Orthorhombic C4H11NO2Se from first principles

C4H11NO2Se was modelled from C4H11NO2S (Pmn21) by replacing S by Se.

We optimised the atoms and lattice with plane-wave HSE06+D3 in VASP, keeping the symmetry. We then ran G0W0@HSE06 (VASP) on the result. For comparison we relaxed it with r2SCAN+D3(BJ) (our DFT code).

Computing times, on virtual CPUs of a shared AMD EPYC server
Method | k-points | One run
HSE06+D3 (VASP) | 2×3×3 | not given
r2SCAN+D3(BJ) (our DFT code) | 3×4×4 | 2.1 min on 1 CPU
r2SCAN+rVV10 (VASP) | 3×4×4 | not given
TASK (VASP) | 3×4×4 | not given
DSH (our DFT code) | 2×2×2 | 1.7 min on 1 CPU
G0W0@HSE06 (VASP) | 1×2×2 | not given
evGW@r2SCAN (VASP) | 1×2×2 | not given
G0W0+BSE (VASP) | 3×3×4 | not given
One run is the wall time to compute the 38-atom cell from scratch, at fixed geometry with those k-points, plus any analysis of its bands, orbitals and charges, which differs between methods. One run of DSH (our DFT code) leaves out the run for its permittivity. Semilocal runs correct the energies, forces and stresses of HSE06+D3 (VASP) for a coarse k-mesh, and a single run's time leaves them out. The time of a method with +BSE in its name includes its semilocal bands and screening, but not the run whose gap it borrows.

The G0W0@HSE06 gap is rough, as its basis and k-mesh aren't fully converged. The formation energy's elemental references include diamond-cubic C. HSE06+D3 (VASP): In tests on layered crystals, this functional mostly had a layer's own lattice within 1%, but put the layers 2 to 3% too far apart. The HSE06+D3 k-mesh is coarse, which can put its gap about 0.05 eV off.

Orthorhombic, Pmn21 (No. 31), with a = 7.787 Å, b = 6.660 Å, c = 6.575 Å
H 4b (0.110, 0.503, 0.354), 4b (0.386, 0.261, 0.167), 2a (0, 0.967, 0.693), 4b (0.223, 0.188, 0.492), 4b (0.335, 0.144, 0.722), 4b (0.163, 0.039, 0.029)
C 2a (0, 0.794, 0.963), 2a (0, 0.807, 0.733), 4b (0.338, 0.123, 0.558)
N 2a (0, 0.448, 0.288)
O 4b (0.325, 0.602, 0.436)
Se 2a (0, 0.499, 0.022)

Property | HSE06+D3 | G0W0@HSE06 | r2SCAN+D3(BJ)
Band gap (eV) | 5.81 | 7.71 | 4.51
Formation energy (eV/atom) | n/a | n/a | −0.257
Volume per atom (Å³) | 8.97 | n/a | 8.73
Harmonic-mean electron mass (m_e) | 0.988 | n/a | 1.003
Harmonic-mean hole mass (m_e) | 1.35 | n/a | 1.38

In HSE06+D3 the gap is direct. evGW@r2SCAN tends to overestimate gaps. The self-consistent evGW@r2SCAN in the program VASP gives a band gap of 8.08 eV. Excitons were added by the Bethe-Salpeter equation (G0W0+BSE, in VASP), on r2SCAN bands moved rigidly to the gap of G0W0@HSE06. In tests, such excitons' binding energies lay 10 to 90% above those of published calculations. The ions are held still. In a polar crystal their screening weakens the real binding, at times severalfold if it is well under 1 eV. The equation's k-mesh and limited bands can put its refractive index 5% off, or 10% near the absorption edge. Too narrow a borrowed gap puts the excitons too low by as much, and an index too high. In G0W0+BSE, the lowest direct exciton's binding energy is 1.82 eV, the lowest bright exciton's energy is 5.94 eV and the mean refractive index at 589 nm is 1.61. The binding energy counts from the smallest direct gap, and that exciton is dark or weak.

At 0 K, rVV10 in our DFT code finds no imaginary vibration at the zone centre, though the machine-learned potential SevenNet-0+D3(BJ) finds a vibration that is very soft or unstable.